Relaxed structures: CsUAuTe3

Biaxial strain was applied to CsUAuTe3 in the (010) plane. Positive strain is tensile. Indices refer to the conventional cell of the ordered crystal (Cmcm). The atoms and the rest of the lattice relaxed, so that the only stress is the imposed one.

CsUAuTe3 (Cmcm), spin-polarized, relaxed in LDA (our DFT code):
{"group": "Cmcm", "cell": {"a": 4.273, "b": 16.487, "c": 11.042}, "sites": [["Au", "4c", 0, 0.4635, 0.25], ["Cs", "4c", 0, 0.2496, 0.75], ["Te", "4c", 0, 0.0677, 0.25], ["Te", "8f", 0, 0.3739, 0.0453], ["U", "4a", 0, 0, 0]]}

CsUAuTe3 (Cmcm), +1.2% biaxial strain in the (010) plane, spin-polarized, relaxed in PBEsol (our DFT code):
{"group": "Cmcm", "cell": {"a": 4.371, "b": 16.7, "c": 11.275}, "sites": [["Au", "4c", 0, 0.4642, 0.25], ["Cs", "4c", 0, 0.2487, 0.75], ["Te", "4c", 0, 0.0658, 0.25], ["Te", "8f", 0, 0.3764, 0.0459], ["U", "4a", 0, 0, 0]]}

CsUAuTe3 (Cmcm), +1.2% biaxial strain in the (010) plane, spin-polarized, relaxed in LDA (our DFT code):
{"group": "Cmcm", "cell": {"a": 4.324, "b": 16.27, "c": 11.173}, "sites": [["Au", "4c", 0, 0.4627, 0.25], ["Cs", "4c", 0, 0.2497, 0.75], ["Te", "4c", 0, 0.0664, 0.25], ["Te", "8f", 0, 0.3737, 0.0454], ["U", "4a", 0, 0, 0]]}

CsUAuTe3 (Cmcm), +1.2% biaxial strain in the (010) plane, spin-polarized, relaxed in r2SCAN (VASP) (doubtful: the cells may be in different spin or electronic states, so their differences needn't come from the stated change):
{"group": "Cmcm", "cell": {"a": 4.484, "b": 17.007, "c": 11.588}, "sites": [["Au", "4c", 0, 0.4625, 0.25], ["Cs", "4c", 0, 0.2502, 0.75], ["Te", "4c", 0, 0.0622, 0.25], ["Te", "8f", 0, 0.3773, 0.049], ["U", "4a", 0, 0, 0]]}

CsUAuTe3 (Cmcm), +2.4% biaxial strain in the (010) plane, spin-polarized, relaxed in PBEsol (our DFT code):
{"group": "Cmcm", "cell": {"a": 4.423, "b": 16.488, "c": 11.408}, "sites": [["Au", "4c", 0, 0.4631, 0.25], ["Cs", "4c", 0, 0.2488, 0.75], ["Te", "4c", 0, 0.0645, 0.25], ["Te", "8f", 0, 0.3763, 0.046], ["U", "4a", 0, 0, 0]]}

CsUAuTe3 (Cmcm), +2.4% biaxial strain in the (010) plane, spin-polarized, relaxed in LDA (our DFT code):
{"group": "Cmcm", "cell": {"a": 4.376, "b": 16.056, "c": 11.305}, "sites": [["Au", "4c", 0, 0.4618, 0.25], ["Cs", "4c", 0, 0.2499, 0.75], ["Te", "4c", 0, 0.065, 0.25], ["Te", "8f", 0, 0.3735, 0.0455], ["U", "4a", 0, 0, 0]]}
